Relaxed structures: Rh2PtAl

One point defect at a time was put into Rh2PtAl: Rh vacancy (site 2 of 2); Al-on-Pt antisite. The perfect cell has 32 atoms. Its lattice was held, and the atoms relaxed.

Rh2PtAl (I-4m2), relaxed in SCAN+rVV10 (VASP):
{"group": "I-4m2", "cell": {"a": 3.824, "c": 7.477}, "sites": [["Al", "2d", 0, 0.5, 0.75], ["Pt", "2b", 0, 0, 0.5], ["Rh", "2a", 0, 0, 0], ["Rh", "2c", 0, 0.5, 0.25]]}

A neutral Rh vacancy (site 2 of 2) in Rh2PtAl (I-4m2), 32-atom cell, relaxed in r2SCAN (our DFT code):
{"group": "I-4m2", "cell": {"a": 7.728, "c": 15.074}, "sites": [["Al", "2c", 0, 0.5, 0.25], ["Al", "2d", 0, 0.5, 0.75], ["Al", "4e", 0, 0, 0.2478], ["Al", "8g", 0.2459, 0.2459, 0], ["Pt", "8i", 0, 0.247, 0.1212], ["Pt", "8i", 0, 0.2476, 0.626], ["Rh", "2b", 0, 0, 0.5], ["Rh", "4f", 0, 0.5, 0.5012], ["Rh", "8h", 0.2472, 0.2528, 0.25], ["Rh", "8i", 0, 0.252, 0.3754], ["Rh", "8i", 0, 0.2541, 0.8735]]}

A neutral Rh vacancy (site 2 of 2) in Rh2PtAl (I-4m2), 32-atom cell, relaxed in PBEsol (our DFT code):
{"group": "I-4m2", "cell": {"a": 7.688, "c": 15.044}, "sites": [["Al", "2c", 0, 0.5, 0.25], ["Al", "2d", 0, 0.5, 0.75], ["Al", "4e", 0, 0, 0.2481], ["Al", "8g", 0.2452, 0.2452, 0], ["Pt", "8i", 0, 0.2473, 0.122], ["Pt", "8i", 0, 0.2477, 0.6257], ["Rh", "2b", 0, 0, 0.5], ["Rh", "4f", 0, 0.5, 0.501], ["Rh", "8h", 0.2477, 0.2523, 0.25], ["Rh", "8i", 0, 0.2519, 0.3755], ["Rh", "8i", 0, 0.2541, 0.8736]]}

A neutral Rh vacancy (site 2 of 2) in Rh2PtAl (I-4m2), 32-atom cell, relaxed in SCAN+rVV10 (VASP):
{"group": "I-4m2", "cell": {"a": 7.648, "c": 14.954}, "sites": [["Al", "2c", 0, 0.5, 0.25], ["Al", "2d", 0, 0.5, 0.75], ["Al", "4e", 0, 0, 0.2476], ["Al", "8g", 0.2452, 0.2452, 0], ["Pt", "8i", 0, 0.2482, 0.6264], ["Pt", "8i", 0, 0.2489, 0.1218], ["Rh", "2b", 0, 0, 0.5], ["Rh", "4f", 0, 0.5, 0.5014], ["Rh", "8h", 0.2462, 0.2538, 0.25], ["Rh", "8i", 0, 0.251, 0.3756], ["Rh", "8i", 0, 0.2519, 0.8741]]}

A neutral Al-on-Pt antisite in Rh2PtAl (I-4m2), 32-atom cell, relaxed in r2SCAN (our DFT code):
{"group": "I-4m2", "cell": {"a": 7.728, "c": 15.074}, "sites": [["Al", "2b", 0, 0, 0.5], ["Al", "8i", 0, 0.2601, 0.1283], ["Al", "8i", 0, 0.2625, 0.6268], ["Pt", "2a", 0, 0, 0], ["Pt", "4f", 0, 0.5, 0.0088], ["Pt", "8h", 0.2494, 0.2506, 0.25], ["Rh", "2c", 0, 0.5, 0.25], ["Rh", "2d", 0, 0.5, 0.75], ["Rh", "4e", 0, 0, 0.2434], ["Rh", "8g", 0.2489, 0.2489, 0], ["Rh", "8i", 0, 0.2195, 0.3779], ["Rh", "8i", 0, 0.2504, 0.8768]]}

A neutral Al-on-Pt antisite in Rh2PtAl (I-4m2), 32-atom cell, relaxed in PBEsol (our DFT code):
{"group": "I-4m2", "cell": {"a": 7.688, "c": 15.044}, "sites": [["Al", "2b", 0, 0, 0.5], ["Al", "8i", 0, 0.259, 0.1275], ["Al", "8i", 0, 0.2617, 0.627], ["Pt", "2a", 0, 0, 0], ["Pt", "4f", 0, 0.5, 0.007], ["Pt", "8h", 0.2492, 0.2508, 0.25], ["Rh", "2c", 0, 0.5, 0.25], ["Rh", "2d", 0, 0.5, 0.75], ["Rh", "4e", 0, 0, 0.2451], ["Rh", "8g", 0.2488, 0.2488, 0], ["Rh", "8i", 0, 0.2238, 0.3777], ["Rh", "8i", 0, 0.2494, 0.8763]]}

A neutral Al-on-Pt antisite in Rh2PtAl (I-4m2), 32-atom cell, relaxed in SCAN+rVV10 (VASP):
{"group": "I-4m2", "cell": {"a": 7.648, "c": 14.954}, "sites": [["Al", "2b", 0, 0, 0.5], ["Al", "8i", 0, 0.2602, 0.1288], ["Al", "8i", 0, 0.263, 0.6273], ["Pt", "2a", 0, 0, 0], ["Pt", "4f", 0, 0.5, 0.0084], ["Pt", "8h", 0.2495, 0.2505, 0.25], ["Rh", "2c", 0, 0.5, 0.25], ["Rh", "2d", 0, 0.5, 0.75], ["Rh", "4e", 0, 0, 0.2442], ["Rh", "8g", 0.2476, 0.2476, 0], ["Rh", "8i", 0, 0.2205, 0.3785], ["Rh", "8i", 0, 0.2497, 0.8766]]}
